Relaxed structures: SrS

Films of SrS with (110) faces were cut to different thicknesses. Each has the bulk's composition, and bare surfaces. The in-plane lattice was held at the bulk's, and all atoms relaxed.

SrS (Fm-3m), relaxed in HSE06 (our DFT code):
{"group": "Fm-3m", "cell": {"a": 6.035}, "sites": [["S", "4a", 0, 0, 0], ["Sr", "4b", 0, 0, 0.5]]}

SrS (Fm-3m), relaxed in vdW-DF (SIESTA):
{"group": "Fm-3m", "cell": {"a": 6.143}, "sites": [["S", "4a", 0, 0, 0], ["Sr", "4b", 0, 0, 0.5]]}

The (110) surface of SrS (Fm-3m), 4.2 Å film, relaxed in HSE06 (our DFT code):
4
Lattice="4.2677 0 0 0 6.0354 0 0 0 15.1106" pbc="T T F"
S 2.134 3.018 6.554
Sr 2.134 0 6.746
Sr 0 3.018 8.365
S 0 0 8.557

The (110) surface of SrS (Fm-3m), 4.2 Å film, relaxed in vdW-DF (SIESTA):
4
Lattice="4.3437 0 0 0 6.1429 0 0 0 15.1106" pbc="T T F"
S 2.172 3.071 6.51
Sr 2.172 0 6.751
Sr 0 3.071 8.36
S 0 0 8.6

The (110) surface of SrS (Fm-3m), 6.3 Å film, relaxed in HSE06 (our DFT code):
6
Lattice="4.2677 0 0 0 6.0354 0 0 0 17.2212" pbc="T T F"
S 2.134 3.018 6.517
Sr 2.134 0 6.613
S 0 0 8.611
Sr 0 3.018 8.611
Sr 2.134 0 10.609
S 2.134 3.018 10.704

The (110) surface of SrS (Fm-3m), 6.3 Å film, relaxed in PBEsol (GPAW):
6
Lattice="4.2254 0 0 0 5.9756 0 0 0 17.2212" pbc="T T F"
S 2.113 2.988 6.531
Sr 2.113 0 6.62
S 0 0 8.611
Sr 0 2.988 8.611
Sr 2.113 0 10.602
S 2.113 2.988 10.69

The (110) surface of SrS (Fm-3m), 6.3 Å film, relaxed in r2SCAN (our DFT code):
6
Lattice="4.2731 0 0 0 6.043 0 0 0 17.2212" pbc="T T F"
S 2.137 3.022 6.515
Sr 2.137 0 6.605
S 0 0 8.611
Sr 0 3.022 8.611
Sr 2.137 0 10.617
S 2.137 3.022 10.706

The (110) surface of SrS (Fm-3m), 6.3 Å film, relaxed in vdW-DF (SIESTA):
6
Lattice="4.3437 0 0 0 6.1429 0 0 0 17.2212" pbc="T T F"
S 2.172 3.071 6.46
Sr 2.172 0 6.58
S 0 0 8.611
Sr 0 3.071 8.611
Sr 2.172 0 10.641
S 2.172 3.071 10.761

The (110) surface of SrS (Fm-3m), 8.4 Å film, relaxed in HSE06 (our DFT code):
8
Lattice="4.2677 0 0 0 6.0354 0 0 0 19.3317" pbc="T T F"
S 2.134 3.018 6.512
Sr 2.134 0 6.647
Sr 0 3.018 8.473
S 0 0 8.559
S 2.134 3.018 10.773
Sr 2.134 0 10.859
Sr 0 3.018 12.684
S 0 0 12.82

The (110) surface of SrS (Fm-3m), 8.4 Å film, relaxed in PBEsol (GPAW):
8
Lattice="4.2254 0 0 0 5.9756 0 0 0 19.3317" pbc="T T F"
S 2.113 2.988 6.537
Sr 2.113 0 6.66
Sr 0 2.988 8.496
S 0 0 8.574
Sr 2.113 0 10.835
S 2.113 2.988 10.758
Sr 0 2.988 12.672
S 0 0 12.794

The (110) surface of SrS (Fm-3m), 8.4 Å film, relaxed in r2SCAN (our DFT code):
8
Lattice="4.2731 0 0 0 6.043 0 0 0 19.3317" pbc="T T F"
S 2.137 3.022 6.511
Sr 2.137 0 6.638
Sr 0 3.022 8.479
S 0 0 8.562
S 2.137 3.022 10.77
Sr 2.137 0 10.853
Sr 0 3.022 12.694
S 0 0 12.821

The (110) surface of SrS (Fm-3m), 8.4 Å film, relaxed in vdW-DF (SIESTA):
8
Lattice="4.3437 0 0 0 6.1429 0 0 0 19.3317" pbc="T T F"
S 2.172 3.071 6.435
Sr 2.172 0 6.605
Sr 0 3.071 8.431
S 0 0 8.545
S 2.172 3.071 10.787
Sr 2.172 0 10.901
Sr 0 3.071 12.727
S 0 0 12.897

The (110) surface of SrS (Fm-3m), 10.6 Å film, relaxed in HSE06 (our DFT code):
10
Lattice="4.2677 0 0 0 6.0354 0 0 0 21.4423" pbc="T T F"
S 2.134 3.018 6.499
Sr 2.134 0 6.615
Sr 0 3.018 8.512
S 0 0 8.558
Sr 2.134 0 10.721
S 2.134 3.018 10.721
S 0 0 12.884
Sr 0 3.018 12.93
Sr 2.134 0 14.828
S 2.134 3.018 14.943

The (110) surface of SrS (Fm-3m), 10.6 Å film, relaxed in PBEsol (GPAW):
10
Lattice="4.2254 0 0 0 5.9756 0 0 0 21.4423" pbc="T T F"
S 2.113 2.988 6.531
Sr 2.113 0 6.637
Sr 0 2.988 8.538
S 0 0 8.579
Sr 2.113 0 10.721
S 2.113 2.988 10.721
S 0 0 12.863
Sr 0 2.988 12.905
Sr 2.113 0 14.805
S 2.113 2.988 14.911

The (110) surface of SrS (Fm-3m), 10.6 Å film, relaxed in r2SCAN (our DFT code):
10
Lattice="4.2731 0 0 0 6.043 0 0 0 21.4423" pbc="T T F"
S 2.137 3.022 6.495
Sr 2.137 0 6.603
Sr 0 3.022 8.513
S 0 0 8.558
Sr 2.137 0 10.721
S 2.137 3.022 10.721
S 0 0 12.884
Sr 0 3.022 12.929
Sr 2.137 0 14.839
S 2.137 3.022 14.947

The (110) surface of SrS (Fm-3m), 10.6 Å film, relaxed in vdW-DF (SIESTA):
10
Lattice="4.3437 0 0 0 6.1429 0 0 0 21.4423" pbc="T T F"
S 2.172 3.071 6.404
Sr 2.172 0 6.548
S 0 0 8.522
Sr 0 3.071 8.462
Sr 2.172 0 10.721
S 2.172 3.071 10.721
S 0 0 12.92
Sr 0 3.071 12.98
Sr 2.172 0 14.895
S 2.172 3.071 15.038
